Relaxed structures from a DFT study of Y on Ga's site in ZnInGaO4 (R3m); ordered model, neutral

They can include metastable forms, forms that only their symmetry keeps from distorting, and reference structures, such as a clean host or a free molecule. Many lattices were held, and may come from another functional.

A supercell with the defect (8 Ga, 9 In, 36 O, 1 Y and 9 Zn atoms), relaxed in r2SCAN:
63
Lattice="-4.9757 -8.6182 0 -9.9514 0 0 3.3171 -3.8303 -8.603" pbc="T T T"
Zn 3.31 -3.833 -8.597
O -3.314 -7.658 -8.322
O -4.992 -10.543 -8.06
O -1.642 -10.534 -8.055
O -6.652 -7.669 -8.06
O 0.017 -7.663 -8.053
O -4.969 -4.772 -8.056
O -1.653 -4.77 -8.053
O -8.29 -10.531 -8.04
O 1.648 -4.793 -8.033
Ga -11.587 -10.582 -6.063
Ga -5.002 -10.579 -6.071
Ga -8.291 -10.533 -6.077
O -3.317 -9.779 -6.107
O -9.956 -9.575 -6.09
O -6.631 -9.575 -6.105
Ga -9.902 -7.659 -6.072
Ga -6.686 -7.662 -6.072
Y -3.318 -7.663 -6.128
O -8.293 -6.696 -6.069
O -5.149 -6.604 -6.108
O -1.49 -6.607 -6.105
Ga -8.295 -4.79 -6.066
Ga -5.005 -4.745 -6.063
Ga -1.631 -4.747 -6.072
O -6.645 -3.838 -6.098
O -3.318 -3.837 -6.09
O 0.007 -3.836 -6.069
O -9.96 -7.669 -4.109
O -6.629 -7.679 -4.114
O -8.285 -4.784 -4.119
O -4.975 -4.783 -4.105
O -1.669 -4.792 -4.109
O -6.629 -1.918 -4.105
O -3.31 -1.911 -4.138
O -0.013 -1.902 -4.114
O -3.315 -7.66 -3.952
In -9.946 -9.574 -3.057
In -8.294 -6.711 -3.068
In -9.958 -3.829 -3.068
In -3.312 -3.827 -3.057
In -13.27 -9.584 -2.989
In -6.635 -9.577 -3.042
In -11.598 -6.696 -2.971
In -4.983 -6.7 -2.989
In -6.63 -3.828 -3.01
O -11.581 -8.633 -1.958
O -8.29 -8.618 -1.991
O -5 -8.633 -1.952
O -6.648 -5.766 -2.005
O -9.933 -5.736 -1.984
O -3.315 -5.714 -1.958
O -8.317 -2.875 -2.005
O -4.946 -2.856 -2.011
O -1.657 -2.871 -1.991
Zn -4.923 -2.841 -0.059
Zn -11.603 -8.615 0
Zn -8.289 -8.619 -0.03
Zn -6.636 -5.799 -0.048
Zn -13.263 -5.739 0
Zn -9.951 -5.744 -0.014
Zn -1.659 -2.867 -0.031
Zn -8.341 -2.845 -0.047

A supercell with the defect (24 Ga, 25 In, 100 O, 1 Y and 25 Zn atoms), relaxed in r2SCAN:
175
Lattice="-8.2929 -4.7879 8.603 0 9.5758 8.603 -8.2929 4.7879 -8.603" pbc="T T T"
Ga -9.947 3.833 -6.076
Ga -6.64 3.833 -6.076
O -8.293 4.788 -6.109
Ga -8.293 6.697 -6.076
O -9.943 3.835 -4.126
O -6.643 3.835 -4.126
O -8.293 6.693 -4.126
In -9.954 1.914 -3.066
In -6.633 1.914 -3.066
In -11.612 4.786 -3.066
In -4.974 4.786 -3.066
In -9.952 7.663 -3.066
In -6.635 7.663 -3.066
In -13.268 1.916 -3.041
In -3.319 1.916 -3.041
In -8.293 4.788 -3.012
In -8.293 10.532 -3.041
O -8.293 2.843 -2.016
O -11.607 2.874 -1.994
O -4.979 2.874 -1.994
O -9.977 5.76 -2.016
O -6.609 5.76 -2.017
O -8.293 8.614 -1.994
Zn -8.293 2.81 -0.055
Zn -10.006 5.777 -0.055
Zn -6.58 5.777 -0.055
Zn -11.615 2.87 -0.024
Zn -4.972 2.87 -0.024
Zn -8.293 8.623 -0.024
O -8.293 4.788 0.282
O -9.974 1.899 0.544
O -6.613 1.899 0.544
O -11.635 4.777 0.544
O -4.951 4.777 0.544
O -9.954 7.687 0.544
O -6.632 7.687 0.544
O -13.273 1.913 0.555
O -3.314 1.913 0.555
O -8.293 10.537 0.554
Ga -11.625 -0.97 2.527
Ga -8.293 -0.964 2.534
Ga -4.961 -0.97 2.527
O -13.272 -0.002 2.512
O -9.968 -0.04 2.522
O -6.618 -0.04 2.522
O -3.314 -0.001 2.512
Ga -9.982 1.849 2.531
Ga -6.605 1.849 2.531
Ga -13.269 1.915 2.522
Ga -3.317 1.915 2.522
O -8.293 2.661 2.492
O -14.93 2.87 2.512
O -11.606 2.875 2.51
O -4.98 2.875 2.51
O -1.656 2.87 2.512
Ga -14.946 4.781 2.527
Ga -11.683 4.795 2.532
Y -8.293 4.788 2.481
Ga -4.904 4.795 2.532
Ga -1.641 4.781 2.527
O -13.312 5.751 2.522
O -3.274 5.751 2.522
O -10.135 5.851 2.492
O -6.451 5.851 2.492
Ga -13.274 7.664 2.534
Ga -9.994 7.72 2.531
Ga -6.592 7.72 2.532
Ga -3.312 7.664 2.534
O -8.293 8.613 2.51
O -11.637 8.653 2.522
O -4.95 8.653 2.522
Ga -8.293 10.533 2.522
Ga -11.613 10.552 2.527
Ga -4.973 10.552 2.527
O -9.951 11.494 2.512
O -6.635 11.494 2.512
O -11.615 -0.965 4.482
O -8.293 -0.958 4.485
O -4.972 -0.965 4.482
O -13.262 1.919 4.469
O -9.956 1.915 4.497
O -6.631 1.915 4.497
O -3.325 1.919 4.469
O -14.936 4.787 4.482
O -11.612 4.784 4.497
O -4.974 4.784 4.497
O -1.651 4.787 4.482
O -13.269 7.66 4.485
O -9.95 7.664 4.497
O -6.637 7.664 4.497
O -3.318 7.66 4.485
O -11.614 10.54 4.482
O -8.293 10.525 4.469
O -4.972 10.54 4.482
O -8.293 4.788 4.661
In -8.293 -2.873 5.561
In -9.956 -0.003 5.555
In -6.63 -0.003 5.555
In -11.614 2.87 5.56
In -8.293 2.857 5.632
In -4.972 2.87 5.56
In -13.273 5.743 5.555
In -3.313 5.743 5.555
In -9.966 5.753 5.632
In -6.621 5.753 5.632
In -14.928 8.618 5.561
In -11.611 8.623 5.555
In -8.293 8.622 5.56
In -4.976 8.623 5.555
In -1.659 8.618 5.561
O -9.952 -1.917 6.619
O -6.635 -1.917 6.619
O -8.293 0.939 6.633
O -11.614 0.951 6.615
O -4.973 0.951 6.615
O -13.276 3.831 6.615
O -3.31 3.831 6.615
O -14.929 6.704 6.619
O -11.627 6.712 6.633
O -4.96 6.712 6.633
O -1.658 6.704 6.619
O -13.27 9.576 6.619
O -9.956 9.581 6.615
O -6.631 9.581 6.615
O -3.316 9.576 6.619
O -9.981 3.813 6.66
O -6.605 3.813 6.66
O -8.293 6.737 6.66
Zn -9.95 -1.917 8.591
Zn -6.637 -1.917 8.591
Zn -11.597 0.957 8.582
Zn -8.293 0.953 8.603
Zn -4.989 0.957 8.582
Zn -13.262 3.842 8.582
Zn -9.96 3.826 8.623
Zn -6.627 3.826 8.623
Zn -3.324 3.842 8.582
Zn -14.928 6.706 8.591
Zn -11.614 6.705 8.603
Zn -8.293 6.712 8.623
Zn -4.972 6.705 8.603
Zn -1.658 6.706 8.591
Zn -13.272 9.575 8.591
Zn -9.959 9.564 8.582
Zn -6.628 9.564 8.582
Zn -3.315 9.575 8.591
O -8.293 -2.872 9.156
O -9.947 -0.007 9.157
O -6.639 -0.007 9.157
O -11.622 2.866 9.171
O -8.293 2.868 9.167
O -4.964 2.866 9.171
O -9.955 5.747 9.167
O -6.631 5.747 9.167
O -13.272 5.752 9.157
O -3.314 5.752 9.157
O -14.927 8.618 9.156
O -11.618 8.617 9.157
O -8.293 8.632 9.171
O -4.968 8.617 9.157
O -1.66 8.618 9.156
O -8.293 0.96 11.114
Ga -8.293 2.873 11.138
O -9.949 3.832 11.115
O -6.637 3.832 11.115
Ga -9.952 5.745 11.138
Ga -6.635 5.745 11.138
O -11.608 6.702 11.114
O -8.293 6.7 11.115
O -4.978 6.702 11.114
O -8.293 2.873 13.088
O -9.951 5.745 13.088
O -6.635 5.745 13.088
O -8.293 4.788 15.224
Zn -8.293 4.788 17.199

A supercell with the defect (8 Ga, 9 In, 36 O, 1 Y and 9 Zn atoms), relaxed in HSE06:
63
Lattice="-4.9688 -8.6062 0 -9.9376 0 0 3.3125 -3.825 -8.6122" pbc="T T T"
O -3.31 -7.648 -8.308
O -4.985 -10.528 -8.062
O -1.643 -10.52 -8.057
O -6.642 -7.657 -8.062
O 0.014 -7.653 -8.055
O -4.965 -4.767 -8.057
O -1.652 -4.766 -8.055
O -8.28 -10.517 -8.039
O 1.646 -4.786 -8.033
Ga -11.575 -10.567 -6.067
Ga -4.993 -10.565 -6.074
Ga -8.281 -10.519 -6.079
O -3.315 -9.762 -6.106
O -9.946 -9.561 -6.09
O -6.621 -9.561 -6.103
Y -3.314 -7.652 -6.124
Ga -9.891 -7.646 -6.075
Ga -6.677 -7.649 -6.074
O -8.283 -6.689 -6.072
O -5.141 -6.597 -6.106
O -1.491 -6.599 -6.102
Ga -8.285 -4.784 -6.07
Ga -5 -4.741 -6.068
Ga -1.629 -4.743 -6.075
O -6.636 -3.832 -6.094
O -3.315 -3.834 -6.09
O 0.004 -3.83 -6.072
O -9.946 -7.659 -4.11
O -6.622 -7.668 -4.115
O -8.278 -4.78 -4.123
O -4.968 -4.778 -4.107
O -1.667 -4.784 -4.11
O -6.622 -1.914 -4.107
O -3.308 -1.91 -4.14
O -0.014 -1.902 -4.115
O -3.312 -7.651 -3.956
In -9.934 -9.561 -3.064
In -6.628 -9.564 -3.052
In -8.284 -6.702 -3.074
In -9.946 -3.824 -3.074
In -3.309 -3.823 -3.064
In -13.253 -9.573 -2.998
In -11.583 -6.688 -2.982
In -4.978 -6.692 -2.998
In -6.622 -3.824 -3.029
O -11.568 -8.62 -1.971
O -8.279 -8.608 -2.003
O -4.994 -8.621 -1.966
O -6.639 -5.755 -2.019
O -9.922 -5.729 -1.996
O -3.311 -5.708 -1.971
O -8.303 -2.873 -2.019
O -4.943 -2.854 -2.026
O -1.657 -2.866 -2.003
Zn -6.628 -5.788 -0.055
Zn -8.328 -2.844 -0.054
Zn -4.92 -2.839 -0.067
Zn -11.588 -8.604 -0.005
Zn -8.28 -8.607 -0.035
Zn -9.938 -5.736 -0.018
Zn -3.309 -5.731 -0.005
Zn -1.658 -2.865 -0.035
Zn -0.008 -0.004 -0.002

A supercell with the defect (8 Ga, 9 In, 36 O, 1 Y and 9 Zn atoms), relaxed in PBEsol:
63
Lattice="-4.9748 -8.6167 0 -9.9497 0 0 3.3166 -3.8296 -8.5971" pbc="T T T"
Zn 3.308 -3.833 -8.593
O -3.313 -7.656 -8.318
O -4.99 -10.541 -8.056
O -1.644 -10.532 -8.051
O -6.65 -7.666 -8.056
O -4.97 -4.773 -8.051
O -8.291 -10.53 -8.038
O 0.015 -7.662 -8.049
O -1.654 -4.771 -8.049
O 1.646 -4.793 -8.029
Ga -11.587 -10.58 -6.059
Ga -5 -10.577 -6.067
Ga -8.29 -10.532 -6.073
O -3.318 -9.771 -6.101
O -9.957 -9.574 -6.087
O -6.63 -9.574 -6.103
Ga -9.903 -7.657 -6.067
Ga -6.684 -7.659 -6.067
Y -3.319 -7.663 -6.128
O -8.293 -6.696 -6.066
O -5.142 -6.607 -6.102
O -1.498 -6.61 -6.099
Ga -8.294 -4.789 -6.062
Ga -5.005 -4.746 -6.059
Ga -1.632 -4.748 -6.067
O -6.645 -3.838 -6.095
O -3.319 -3.837 -6.087
O 0.005 -3.836 -6.066
O -9.961 -7.667 -4.104
O -6.629 -7.678 -4.11
O -8.286 -4.784 -4.114
O -4.977 -4.784 -4.1
O -1.67 -4.793 -4.104
O -6.631 -1.919 -4.1
O -3.311 -1.912 -4.133
O -0.014 -1.903 -4.109
O -3.316 -7.66 -3.955
In -9.946 -9.573 -3.054
In -8.295 -6.71 -3.064
In -9.958 -3.829 -3.063
In -3.313 -3.828 -3.054
In -13.269 -9.582 -2.989
In -6.636 -9.576 -3.039
In -11.599 -6.697 -2.97
In -4.983 -6.701 -2.989
In -6.63 -3.828 -3.007
O -11.582 -8.632 -1.957
O -8.29 -8.618 -1.989
O -5 -8.632 -1.952
O -6.648 -5.765 -2.003
O -9.934 -5.735 -1.981
O -3.317 -5.714 -1.957
O -8.316 -2.875 -2.002
O -4.947 -2.856 -2.009
O -1.659 -2.871 -1.989
Zn -4.924 -2.841 -0.057
Zn -11.602 -8.614 -0.001
Zn -8.289 -8.617 -0.031
Zn -6.635 -5.796 -0.046
Zn -9.95 -5.743 -0.013
Zn -3.313 -5.738 -0.001
Zn -1.659 -2.867 -0.03
Zn -8.338 -2.846 -0.046
